Relaxed structures: HfTiGe2

A uniaxial stress strained HfTiGe2 along [010]. Positive strain is tensile. Indices refer to the conventional cell of the ordered crystal (Cmmm). The atoms and the rest of the lattice relaxed, so that the only stress is the imposed one.

HfTiGe2 (Cmmm), -1.5% uniaxial strain along [010], relaxed in PBE (GPAW):
{"group": "Cmmm", "cell": {"a": 3.849, "b": 4.789, "c": 7.602}, "sites": [["Ge", "4l", 0, 0.5, 0.2621], ["Hf", "2a", 0, 0, 0], ["Ti", "2d", 0, 0, 0.5]]}

HfTiGe2 (Cmmm), +1.5% uniaxial strain along [010], relaxed in PBE (GPAW):
{"group": "Cmmm", "cell": {"a": 3.836, "b": 4.935, "c": 7.528}, "sites": [["Ge", "4l", 0, 0.5, 0.262], ["Hf", "2a", 0, 0, 0], ["Ti", "2d", 0, 0, 0.5]]}

HfTiGe2 (Cmmm), +3% uniaxial strain along [010], relaxed in PBE (GPAW):
{"group": "Cmmm", "cell": {"a": 3.839, "b": 5.008, "c": 7.479}, "sites": [["Ge", "4l", 0, 0.5, 0.262], ["Hf", "2a", 0, 0, 0], ["Ti", "2d", 0, 0, 0.5]]}

HfTiGe2 (Cmmm), +3% uniaxial strain along [010], other dimensions held, relaxed in PBE (GPAW):
{"group": "Cmmm", "cell": {"a": 3.841, "b": 5.008, "c": 7.567}, "sites": [["Ge", "4l", 0, 0.5, 0.2618], ["Hf", "2a", 0, 0, 0], ["Ti", "2d", 0, 0, 0.5]]}
